Relaxed structures: GeSb2S4

The crystal structure of GeSb2S4 was changed from I-4m2 to R3m or R-3m. The composition was held, and the atoms and the lattice relaxed within each structure's symmetry.

GeSb2S4 (I-4m2), unstable to distortion according to a learned potential, relaxed in r2SCAN+rVV10 (VASP):
{"group": "I-4m2", "cell": {"a": 5.439, "c": 10.762}, "sites": [["Ge", "2a", 0, 0, 0], ["S", "4e", 0, 0, 0.2478], ["S", "4f", 0, 0.5, 0.0026], ["Sb", "2b", 0, 0, 0.5], ["Sb", "2d", 0, 0.5, 0.75]]}

GeSb2S4 (R3m), relaxed in r2SCAN+rVV10 (VASP):
{"group": "R3m", "cell": {"a": 3.835, "c": 38.373}, "sites": [["Ge", "3a", 0, 0, 0.4322], ["S", "3a", 0, 0, 0.1293], ["S", "3a", 0, 0, 0.2882], ["S", "3a", 0, 0, 0.7072], ["S", "3a", 0, 0, 0.8686], ["Sb", "3a", 0, 0, 0.0016], ["Sb", "3a", 0, 0, 0.5729]]}

GeSb2S4 (R-3m), unstable to distortion according to a learned potential, relaxed in r2SCAN+rVV10 (VASP):
{"group": "R-3m", "cell": {"a": 3.452, "c": 45.767}, "sites": [["Ge", "3a", 0, 0, 0], ["S", "6c", 0, 0, 0.3033], ["S", "6c", 0, 0, 0.4269], ["Sb", "6c", 0, 0, 0.1301]]}

GeSb2S4 (R-3m), unstable to distortion according to a learned potential, relaxed in rev-vdW-DF2 (VASP):
{"group": "R-3m", "cell": {"a": 3.484, "c": 44.563}, "sites": [["Ge", "3a", 0, 0, 0], ["S", "6c", 0, 0, 0.3021], ["S", "6c", 0, 0, 0.4263], ["Sb", "6c", 0, 0, 0.1309]]}
